Relaxed structures: WO3

A uniaxial stress strained WO3 along [110]. Positive strain is tensile. The atoms and the rest of the lattice relaxed, so that the only stress is the imposed one.

WO3 (Pm-3m), -0.5% uniaxial strain along [110], relaxed in PBEsol (GPAW):
{"group": "Cmmm", "cell": {"a": 5.349, "b": 5.393, "c": 3.802}, "sites": [["O", "2d", 0, 0, 0.5], ["O", "4e", 0.25, 0.25, 0], ["W", "2a", 0, 0, 0]]}

WO3 (Pm-3m), -1% uniaxial strain along [110], relaxed in PBEsol (GPAW):
{"group": "Cmmm", "cell": {"a": 5.322, "b": 5.411, "c": 3.802}, "sites": [["O", "2d", 0, 0, 0.5], ["O", "4e", 0.25, 0.25, 0], ["W", "2a", 0, 0, 0]]}

WO3 (Pm-3m), -1.5% uniaxial strain along [110], relaxed in PBEsol (GPAW):
{"group": "Cmmm", "cell": {"a": 5.295, "b": 5.429, "c": 3.803}, "sites": [["O", "2d", 0, 0, 0.5], ["O", "4e", 0.25, 0.25, 0], ["W", "2a", 0, 0, 0]]}

WO3 (Pm-3m), -1.5% uniaxial strain along [110], other dimensions held, relaxed in PBEsol (GPAW):
{"group": "Cmmm", "cell": {"a": 5.295, "b": 5.376, "c": 3.801}, "sites": [["O", "2d", 0, 0, 0.5], ["O", "4e", 0.25, 0.25, 0], ["W", "2a", 0, 0, 0]]}
